Relaxed structures: LaLu5IrTe2

In LaLu5IrTe2, every Te atom was replaced by S or Se. Each began in the structure of LaLu5IrTe2, and the atoms and the lattice relaxed within its symmetry.

LaLu5IrTe2 (Amm2), relaxed in r2SCAN:
{"group": "Amm2", "cell": {"a": 3.925, "b": 14.933, "c": 8.037}, "sites": [["Ir", "2a", 0, 0, 0.0423], ["La", "2b", 0.5, 0, 0.7512], ["Lu", "2a", 0, 0, 0.3868], ["Lu", "4d", 0, 0.1981, 0.7982], ["Lu", "4e", 0.5, 0.1216, 0.1176], ["Te", "4e", 0.5, 0.1755, 0.494]]}

LaLu5IrTe2 (Amm2), relaxed in r2SCAN+SOC:
{"group": "Amm2", "cell": {"a": 3.924, "b": 14.898, "c": 8.027}, "sites": [["Ir", "2a", 0, 0, 0.041], ["La", "2b", 0.5, 0, 0.7511], ["Lu", "2a", 0, 0, 0.3864], ["Lu", "4d", 0, 0.1975, 0.7987], ["Lu", "4e", 0.5, 0.1217, 0.1181], ["Te", "4e", 0.5, 0.1757, 0.494]]}

LaLu5IrS2 (Amm2), unstable to distortion according to a learned potential, relaxed in PBEsol:
{"group": "Amm2", "cell": {"a": 3.83, "b": 14.106, "c": 7.35}, "sites": [["Ir", "2a", 0, 0, 0.0274], ["La", "2b", 0.5, 0, 0.7298], ["Lu", "2a", 0, 0, 0.3975], ["Lu", "4d", 0, 0.2012, 0.7896], ["Lu", "4e", 0.5, 0.1258, 0.1347], ["S", "4e", 0.5, 0.1908, 0.4984]]}

LaLu5IrS2 (Amm2), unstable to distortion according to a learned potential, relaxed in r2SCAN+SOC:
{"group": "Amm2", "cell": {"a": 3.959, "b": 14.569, "c": 7.197}, "sites": [["Ir", "2a", 0, 0, 0.975], ["La", "2b", 0.5, 0, 0.2776], ["Lu", "2a", 0, 0, 0.6054], ["Lu", "4d", 0, 0.2, 0.2094], ["Lu", "4e", 0.5, 0.121, 0.8617], ["S", "4e", 0.5, 0.202, 0.5]]}

LaLu5IrSe2 (Amm2), unstable to distortion according to a learned potential, relaxed in r2SCAN+SOC:
{"group": "Amm2", "cell": {"a": 3.868, "b": 14.548, "c": 7.677}, "sites": [["Ir", "2a", 0, 0, 0.0384], ["La", "2b", 0.5, 0, 0.7407], ["Lu", "2a", 0, 0, 0.3948], ["Lu", "4d", 0, 0.1993, 0.7932], ["Lu", "4e", 0.5, 0.1243, 0.1254], ["Se", "4e", 0.5, 0.183, 0.4944]]}

LaLu5IrSe2 (Amm2), held on the lattice of LaLu5IrTe2, relaxed in r2SCAN:
{"group": "Amm2", "cell": {"a": 3.924, "b": 14.932, "c": 8.037}, "sites": [["Ir", "2a", 0, 0, 0.0455], ["La", "2b", 0.5, 0, 0.7467], ["Lu", "2a", 0, 0, 0.3858], ["Lu", "4d", 0, 0.2028, 0.7943], ["Lu", "4e", 0.5, 0.1228, 0.12], ["Se", "4e", 0.5, 0.1829, 0.4967]]}

LaLu5IrSe2 (Amm2), held on the lattice of LaLu5IrTe2, relaxed in PBEsol:
{"group": "Amm2", "cell": {"a": 3.848, "b": 14.682, "c": 8.007}, "sites": [["Ir", "2a", 0, 0, 0.9585], ["La", "2b", 0.5, 0, 0.2517], ["Lu", "2a", 0, 0, 0.6125], ["Lu", "4d", 0, 0.2036, 0.2065], ["Lu", "4e", 0.5, 0.1251, 0.879], ["Se", "4e", 0.5, 0.1784, 0.5032]]}

LaLu5IrSe2 (Amm2), held on the lattice of LaLu5IrTe2, relaxed in r2SCAN+SOC:
{"group": "Amm2", "cell": {"a": 3.924, "b": 14.897, "c": 8.027}, "sites": [["Ir", "2a", 0, 0, 0.0443], ["La", "2b", 0.5, 0, 0.7466], ["Lu", "2a", 0, 0, 0.3856], ["Lu", "4d", 0, 0.2024, 0.7947], ["Lu", "4e", 0.5, 0.123, 0.1205], ["Se", "4e", 0.5, 0.183, 0.4966]]}
